V5Mo3 (Pmm2)

V5Mo3 was derived from Ti5Mo3 (Pmm2) by replacing Ti by V.

We optimised the atoms and lattice with plane-wave r2SCAN, keeping the symmetry. For comparison we relaxed it with the hybrid HSE06 and PBEsol.

Computing times, on virtual CPUs of a shared AMD EPYC server
Method | k-points | One run
r2SCAN | 11×6×6 | 2 min on 1 CPU
PBEsol | 11×6×6 | 54 s on 1 CPU
r2SCAN+SOC | 11×6×6 | 2.7 min on 2 CPUs
HSE06 | 9×5×5 | 1.8 min on 4 CPUs
One run is the wall time to compute the 8-atom cell from scratch, at fixed geometry with those k-points, plus any analysis of its bands, orbitals and charges, which differs between methods.

The resistivity is only the part that phonons cause in a perfect, ordered crystal, by the Boltzmann equation with harmonic phonons and no thermal expansion. In tests, half of 74 compounds measured 1.1 to 2 times r2SCAN's value, or 1.2 to 2.1 times PBEsol's, in part from their defects. A quarter measured more, carbides often several times as much, and a few about a third less than was computed. The mean over directions is the inverse of the mean conductivity, and is near a polycrystal's value. HSE06 tends to make a metal's bands too wide and its moments too large, so a GGA is often nearer to measurement.

{"space_group": "Pmm2 (No. 25)", "abc_angstrom": [3.043, 6.083, 6.076], "angles": [90, 90, 90], "sites": [["V", "1a", 0, 0, 0.9762], ["V", "1a", 0, 0, 0.4814], ["V", "1b", 0, 0.5, 0.984], ["V", "2h", 0.5, 0.2483, 0.7344], ["Mo", "1b", 0, 0.5, 0.4907], ["Mo", "2h", 0.5, 0.248, 0.2307]]}

Property | r2SCAN | HSE06 | PBEsol
Formation energy (eV/atom) | −0.091 | −0.094 | −0.092
Volume per atom (Å³) | 14.06 | 13.81 | 13.76
Resistivity from phonons at 300 K (mean over directions), in μΩ cm | 15.22 | n/a | 11.72
Bulk modulus (GPa) | n/a | n/a | 227

It has no band gap in r2SCAN, and the states at the Fermi level are mainly V d and Mo d. It has none in HSE06 either.

At 0 K, r2SCAN finds no imaginary vibration in a supercell of 128 atoms.